Relaxed structures: CuAsS

Films of CuAsS with (110) faces were cut to different thicknesses. Each has the bulk's composition, and bare surfaces. The in-plane lattice was held at the bulk's, and all atoms relaxed.

CuAsS (Pnma), relaxed in PBEsol (Quantum ESPRESSO):
{"group": "Pnma", "cell": {"a": 11.261, "b": 3.755, "c": 5.36}, "sites": [["As", "4c", 0.015, 0.25, 0.3476], ["Cu", "4c", 0.1759, 0.25, 0.063], ["S", "4c", 0.1697, 0.75, 0.8296]]}

The (110) surface of CuAsS (Pnma), 3.6 Å film, relaxed in PBEsol (Quantum ESPRESSO):
12
Lattice="11.8712 0 0 0 5.3603 0 0 0 16.0343" pbc="T T F"
S 3.515 3.508 6.536
As 10.77 2.3 6.791
S 0.694 0.886 7.042
As 5.257 4.584 7.252
Cu 2.584 1.867 7.525
Cu 11.585 4.429 7.6
Cu 9.778 0.931 8.434
Cu 6.908 3.493 8.509
As 4.235 0.777 8.782
S 8.798 4.475 8.993
As 10.594 3.06 9.244
S 5.977 1.852 9.499

The (110) surface of CuAsS (Pnma), 5.3 Å film, relaxed in PBEsol (Quantum ESPRESSO):
18
Lattice="11.8712 0 0 0 5.3603 0 0 0 17.8171" pbc="T T F"
As 10.552 1.695 6.922
S 0.918 1.286 7.3
S 3.825 3.129 7.45
S 8.198 4.186 7.428
As 11.469 3.76 7.915
As 4.753 4.97 8.413
Cu 1.809 2.97 8.505
Cu 9.651 5.196 8.673
Cu 7.1 0.048 8.839
Cu 7.732 2.729 8.978
Cu 5.182 2.516 9.144
Cu 1.152 0.29 9.312
As 10.08 2.29 9.404
As 3.364 1.079 9.902
S 11.008 0.449 10.367
S 6.635 1.506 10.39
S 2.043 3.966 10.517
As 4.281 4.375 10.895

The (110) surface of CuAsS (Pnma), 7.1 Å film, relaxed in PBEsol (Quantum ESPRESSO):
24
Lattice="11.8712 0 0 0 5.3603 0 0 0 19.5998" pbc="T T F"
As 11.078 2.085 6.828
S 3.86 2.72 7.003
As 5.248 4.461 7.031
S 0.875 0.83 7.69
S 8.811 4.687 7.92
Cu 6.944 3.572 8.423
Cu 9.522 1.425 8.521
As 4.355 0.788 8.642
Cu 2.32 2.283 8.602
As 10.707 3.626 8.647
S 6.381 1.657 9.337
Cu 0.351 5.323 9.651
Cu 7.952 0.037 9.949
S 1.922 3.703 10.262
As 9.467 1.734 10.953
Cu 5.983 3.077 10.998
As 3.947 4.572 10.958
Cu 10.651 3.935 11.078
Cu 1.358 1.788 11.177
S 11.363 0.673 11.68
S 7.428 4.53 11.91
As 3.055 0.899 12.568
S 4.442 2.64 12.597
As 9.096 3.275 12.772
